Relaxed structures: Cu2CdSiTe4

In Cu2CdSiTe4, one Cu atom in 8 was replaced by Zn or Ag. All runs used one cell of 32 atoms, in which the atoms and the lattice relaxed.

Cu2CdSiTe4 (I-42m), relaxed in LDA (SIESTA):
{"group": "I-42m", "cell": {"a": 6.089, "c": 11.516}, "sites": [["Cd", "2a", 0, 0, 0], ["Cu", "4d", 0, 0.5, 0.25], ["Si", "2b", 0, 0, 0.5], ["Te", "8i", 0.233, 0.233, 0.6361]]}

Zn substituting for Cu in Cu2CdSiTe4 (I-42m), 1 in 8, relaxed in r2SCAN (VASP):
{"group": "I-4", "cell": {"a": 8.802, "c": 23.587}, "sites": [["Cd", "8g", 0.2437, 0.7504, 0.6269], ["Cu", "2b", 0, 0, 0.5], ["Cu", "2c", 0, 0.5, 0.25], ["Cu", "2d", 0, 0.5, 0.75], ["Cu", "4e", 0, 0, 0.2503], ["Cu", "4f", 0, 0.5, 0.5024], ["Si", "8g", 0.247, 0.2516, 0.6259], ["Te", "8g", 0.0163, 0.2564, 0.0597], ["Te", "8g", 0.0187, 0.7502, 0.8069], ["Te", "8g", 0.0193, 0.2489, 0.5576], ["Te", "8g", 0.0207, 0.7496, 0.3072], ["Zn", "2a", 0, 0, 0]]}

Zn substituting for Cu in Cu2CdSiTe4 (I-42m), 1 in 8, relaxed in PBEsol (Quantum ESPRESSO):
{"group": "I-4", "cell": {"a": 8.744, "c": 23.31}, "sites": [["Cd", "8g", 0.2443, 0.7501, 0.6267], ["Cu", "2b", 0, 0, 0.5], ["Cu", "2c", 0, 0.5, 0.25], ["Cu", "2d", 0, 0.5, 0.75], ["Cu", "4e", 0, 0, 0.2507], ["Cu", "4f", 0, 0.5, 0.5025], ["Si", "8g", 0.2472, 0.2519, 0.626], ["Te", "8g", 0.0156, 0.257, 0.0591], ["Te", "8g", 0.0172, 0.7505, 0.806], ["Te", "8g", 0.0184, 0.2488, 0.5569], ["Te", "8g", 0.0192, 0.7493, 0.3066], ["Zn", "2a", 0, 0, 0]]}

Zn substituting for Cu in Cu2CdSiTe4 (I-42m), 1 in 8, relaxed in LDA (SIESTA):
{"group": "I-4", "cell": {"a": 8.678, "c": 23.052}, "sites": [["Cd", "8g", 0.2435, 0.7502, 0.6273], ["Cu", "2b", 0, 0, 0.5], ["Cu", "2c", 0, 0.5, 0.25], ["Cu", "2d", 0, 0.5, 0.75], ["Cu", "4e", 0, 0, 0.2508], ["Cu", "4f", 0, 0.5, 0.5025], ["Si", "8g", 0.2473, 0.252, 0.6257], ["Te", "8g", 0.0115, 0.2569, 0.059], ["Te", "8g", 0.0152, 0.7506, 0.8057], ["Te", "8g", 0.0152, 0.2487, 0.5567], ["Te", "8g", 0.0173, 0.7493, 0.3064], ["Zn", "2a", 0, 0, 0]]}

Ag substituting for Cu in Cu2CdSiTe4 (I-42m), 1 in 8, relaxed in r2SCAN (VASP):
{"group": "I-4", "cell": {"a": 8.771, "c": 23.68}, "sites": [["Ag", "2a", 0, 0, 0], ["Cd", "8g", 0.2472, 0.7516, 0.6264], ["Cu", "2b", 0, 0, 0.5], ["Cu", "2c", 0, 0.5, 0.25], ["Cu", "2d", 0, 0.5, 0.75], ["Cu", "4e", 0, 0, 0.2475], ["Cu", "4f", 0, 0.5, 0.5017], ["Si", "8g", 0.2466, 0.7525, 0.3737], ["Te", "8g", 0.0205, 0.7529, 0.3057], ["Te", "8g", 0.021, 0.2491, 0.558], ["Te", "8g", 0.0215, 0.263, 0.0621], ["Te", "8g", 0.0216, 0.7485, 0.8083]]}

Ag substituting for Cu in Cu2CdSiTe4 (I-42m), 1 in 8, relaxed in PBEsol (Quantum ESPRESSO):
{"group": "I-4", "cell": {"a": 8.713, "c": 23.446}, "sites": [["Ag", "2a", 0, 0, 0], ["Cd", "8g", 0.2469, 0.7516, 0.6264], ["Cu", "2b", 0, 0, 0.5], ["Cu", "2c", 0, 0.5, 0.25], ["Cu", "2d", 0, 0.5, 0.75], ["Cu", "4e", 0, 0, 0.2476], ["Cu", "4f", 0, 0.5, 0.5016], ["Si", "8g", 0.2468, 0.7525, 0.3737], ["Te", "8g", 0.019, 0.7526, 0.3053], ["Te", "8g", 0.0195, 0.2491, 0.5574], ["Te", "8g", 0.0196, 0.2627, 0.0615], ["Te", "8g", 0.0199, 0.7486, 0.8077]]}

Ag substituting for Cu in Cu2CdSiTe4 (I-42m), 1 in 8, relaxed in LDA (SIESTA):
{"group": "I-4", "cell": {"a": 8.644, "c": 23.144}, "sites": [["Ag", "2a", 0, 0, 0], ["Cd", "8g", 0.2467, 0.7517, 0.6266], ["Cu", "2b", 0, 0, 0.5], ["Cu", "2c", 0, 0.5, 0.25], ["Cu", "2d", 0, 0.5, 0.75], ["Cu", "4e", 0, 0, 0.2474], ["Cu", "4f", 0, 0.5, 0.5019], ["Si", "8g", 0.2468, 0.752, 0.3739], ["Te", "8g", 0.0168, 0.2625, 0.0611], ["Te", "8g", 0.017, 0.7527, 0.3049], ["Te", "8g", 0.0173, 0.249, 0.5571], ["Te", "8g", 0.018, 0.7484, 0.8075]]}
